Relaxed structures: MnCo2Ge

In MnCo2Ge, one Mn atom in 8 was replaced by Nb, Ru or Ir. All runs used one cell of 32 atoms, in which the atoms and the lattice relaxed.

Nb substituting for Mn in MnCo2Ge (Fm-3m), 1 in 8, spin-polarized, relaxed in r2SCAN:
{"group": "Fm-3m", "cell": {"a": 11.447}, "sites": [["Co", "32f", 0.1254, 0.1254, 0.3746], ["Co", "32f", 0.1255, 0.1255, 0.1255], ["Ge", "8c", 0.25, 0.25, 0.25], ["Ge", "24e", 0, 0, 0.254], ["Mn", "4b", 0, 0, 0.5], ["Mn", "24d", 0, 0.25, 0.25], ["Nb", "4a", 0, 0, 0]]}

Nb substituting for Mn in MnCo2Ge (Fm-3m), 1 in 8, spin-polarized, relaxed in PBEsol:
{"group": "Fm-3m", "cell": {"a": 11.38}, "sites": [["Co", "32f", 0.1254, 0.1254, 0.3746], ["Co", "32f", 0.1259, 0.1259, 0.1259], ["Ge", "8c", 0.25, 0.25, 0.25], ["Ge", "24e", 0, 0, 0.2538], ["Mn", "4b", 0, 0, 0.5], ["Mn", "24d", 0, 0.25, 0.25], ["Nb", "4a", 0, 0, 0]]}

Ru substituting for Mn in MnCo2Ge (Fm-3m), 1 in 8, spin-polarized, relaxed in r2SCAN:
{"group": "Fm-3m", "cell": {"a": 11.424}, "sites": [["Co", "32f", 0.125, 0.125, 0.125], ["Co", "32f", 0.1251, 0.1251, 0.3749], ["Ge", "8c", 0.25, 0.25, 0.25], ["Ge", "24e", 0, 0, 0.2532], ["Mn", "4b", 0, 0, 0.5], ["Mn", "24d", 0, 0.25, 0.25], ["Ru", "4a", 0, 0, 0]]}

Ru substituting for Mn in MnCo2Ge (Fm-3m), 1 in 8, spin-polarized, relaxed in PBEsol:
{"group": "Fm-3m", "cell": {"a": 11.353}, "sites": [["Co", "32f", 0.125, 0.125, 0.375], ["Co", "32f", 0.1258, 0.1258, 0.1258], ["Ge", "8c", 0.25, 0.25, 0.25], ["Ge", "24e", 0, 0, 0.2519], ["Mn", "4b", 0, 0, 0.5], ["Mn", "24d", 0, 0.25, 0.25], ["Ru", "4a", 0, 0, 0]]}

Ir substituting for Mn in MnCo2Ge (Fm-3m), 1 in 8, spin-polarized, relaxed in r2SCAN:
{"group": "Fm-3m", "cell": {"a": 11.451}, "sites": [["Co", "32f", 0.1245, 0.1245, 0.1245], ["Co", "32f", 0.1252, 0.1252, 0.3748], ["Ge", "8c", 0.25, 0.25, 0.25], ["Ge", "24e", 0, 0, 0.2556], ["Ir", "4a", 0, 0, 0], ["Mn", "4b", 0, 0, 0.5], ["Mn", "24d", 0, 0.25, 0.25]]}

Ir substituting for Mn in MnCo2Ge (Fm-3m), 1 in 8, spin-polarized, relaxed in PBEsol:
{"group": "Fm-3m", "cell": {"a": 11.352}, "sites": [["Co", "32f", 0.1247, 0.1247, 0.3753], ["Co", "32f", 0.1268, 0.1268, 0.1268], ["Ge", "8c", 0.25, 0.25, 0.25], ["Ge", "24e", 0, 0, 0.2508], ["Ir", "4a", 0, 0, 0], ["Mn", "4b", 0, 0, 0.5], ["Mn", "24d", 0, 0.25, 0.25]]}
